Relaxed structures: HfSn3S7Se

In HfSn3S7Se at 4.5 GPa, every Sn atom was replaced by Ti, Zr or Pt. Each began in the structure of HfSn3S7Se, and the atoms and the lattice relaxed at 4.5 GPa within its symmetry.

HfTi3S7Se (P3m1), at 4.5 GPa, relaxed in PBE+D3(BJ) (VASP):
{"group": "P3m1", "cell": {"a": 3.377, "c": 21.468}, "sites": [["Hf", "1a", 0, 0, 0.0019], ["S", "1b", "1/3", "2/3", 0.188], ["S", "1b", "1/3", "2/3", 0.4313], ["S", "1b", "1/3", "2/3", 0.9302], ["S", "1c", "2/3", "1/3", 0.0735], ["S", "1c", "2/3", "1/3", 0.3188], ["S", "1c", "2/3", "1/3", 0.5623], ["S", "1c", "2/3", "1/3", 0.8153], ["Se", "1b", "1/3", "2/3", 0.6769], ["Ti", "1a", 0, 0, 0.2532], ["Ti", "1a", 0, 0, 0.4966], ["Ti", "1a", 0, 0, 0.752]]}

HfZr3S7Se (P3m1), at 4.5 GPa, relaxed in PBE+D3(BJ) (VASP):
{"group": "P3m1", "cell": {"a": 3.565, "c": 21.941}, "sites": [["Hf", "1a", 0, 0, 0.0018], ["S", "1b", "1/3", "2/3", 0.1822], ["S", "1b", "1/3", "2/3", 0.4298], ["S", "1b", "1/3", "2/3", 0.9357], ["S", "1c", "2/3", "1/3", 0.0678], ["S", "1c", "2/3", "1/3", 0.3165], ["S", "1c", "2/3", "1/3", 0.5643], ["S", "1c", "2/3", "1/3", 0.8213], ["Se", "1b", "1/3", "2/3", 0.679], ["Zr", "1a", 0, 0, 0.2493], ["Zr", "1a", 0, 0, 0.4969], ["Zr", "1a", 0, 0, 0.7554]]}

HfPt3S7Se (P3m1), at 4.5 GPa, relaxed in PBE+D3(BJ) (VASP):
{"group": "P3m1", "cell": {"a": 3.567, "c": 19.021}, "sites": [["Hf", "1a", 0, 0, 0.0028], ["Pt", "1a", 0, 0, 0.2657], ["Pt", "1a", 0, 0, 0.4954], ["Pt", "1a", 0, 0, 0.7386], ["S", "1b", "1/3", "2/3", 0.2027], ["S", "1b", "1/3", "2/3", 0.4324], ["S", "1b", "1/3", "2/3", 0.9263], ["S", "1c", "2/3", "1/3", 0.0795], ["S", "1c", "2/3", "1/3", 0.328], ["S", "1c", "2/3", "1/3", 0.5581], ["S", "1c", "2/3", "1/3", 0.8026], ["Se", "1b", "1/3", "2/3", 0.668]]}
